Relaxed structures: RuCuAl4

Films of RuCuAl4 with (100) faces were cut to different thicknesses. Each has the bulk's composition, and bare surfaces. The in-plane lattice was held at the bulk's, and all atoms relaxed.

RuCuAl4 (I422), relaxed in r2SCAN:
{"group": "I422", "cell": {"a": 5.94, "c": 5.153}, "sites": [["Al", "8j", 0.1777, 0.3223, 0.25], ["Cu", "2a", 0, 0, 0], ["Ru", "2b", 0, 0, 0.5]]}

The (100) surface of RuCuAl4 (I422), 5.9 Å film, relaxed in r2SCAN:
12
Lattice="5.9397 0 0 0 5.1523 0 0 0 18.0272" pbc="T T F"
Al 4.943 1.22 6.797
Al 0.997 3.932 6.797
Cu 2.97 2.576 7.417
Ru 2.97 0 7.679
Al 1.093 1.322 8.503
Al 4.847 3.83 8.503
Al 4.063 1.254 9.524
Al 1.877 3.899 9.524
Ru 0 2.576 10.348
Cu 0 0 10.61
Al 1.973 1.356 11.23
Al 3.966 3.796 11.23

The (100) surface of RuCuAl4 (I422), 5.9 Å film, relaxed in PBEsol:
12
Lattice="5.9432 0 0 0 5.1124 0 0 0 18.0272" pbc="T T F"
Al 4.945 1.187 6.755
Al 0.998 3.925 6.755
Cu 2.972 2.556 7.42
Ru 2.972 0 7.675
Al 1.078 1.312 8.499
Al 4.865 3.801 8.499
Al 4.05 1.245 9.528
Al 1.894 3.868 9.528
Ru 0 2.556 10.352
Cu 0 0 10.607
Al 1.973 1.369 11.272
Al 3.97 3.743 11.272

The (100) surface of RuCuAl4 (I422), 8.9 Å film, relaxed in r2SCAN:
18
Lattice="5.9397 0 0 0 5.1523 0 0 0 20.9986" pbc="T T F"
Al 5.033 1.238 6.882
Al 0.907 3.915 6.882
Cu 2.97 2.576 7.402
Ru 2.97 0 7.522
Al 1.203 1.296 8.667
Al 4.737 3.856 8.667
Al 3.931 1.243 9.532
Al 2.009 3.909 9.532
Cu 0 0 10.499
Ru 0 2.576 10.499
Al 2.009 1.243 11.466
Al 3.931 3.909 11.466
Al 4.737 1.296 12.332
Al 1.203 3.856 12.332
Ru 2.97 0 13.477
Cu 2.97 2.576 13.597
Al 0.907 1.238 14.117
Al 5.033 3.915 14.117

The (100) surface of RuCuAl4 (I422), 11.9 Å film, relaxed in r2SCAN:
24
Lattice="5.9397 0 0 0 5.1523 0 0 0 23.9701" pbc="T T F"
Al 5.054 1.345 7.001
Al 0.886 3.807 7.001
Cu 2.97 2.576 7.438
Ru 2.97 0 7.565
Al 1.252 1.274 8.685
Al 4.688 3.878 8.685
Al 3.896 1.219 9.608
Al 2.044 3.933 9.608
Ru 0 2.576 10.358
Cu 0 0 10.513
Al 1.931 1.236 11.57
Al 4.009 3.916 11.57
Al 4.901 1.34 12.4
Al 1.039 3.812 12.4
Cu 2.97 2.576 13.457
Ru 2.97 0 13.612
Al 0.926 1.357 14.362
Al 5.014 3.795 14.362
Al 4.222 1.302 15.285
Al 1.718 3.85 15.285
Ru 0 2.576 16.405
Cu 0 0 16.532
Al 2.084 1.231 16.969
Al 3.856 3.921 16.969
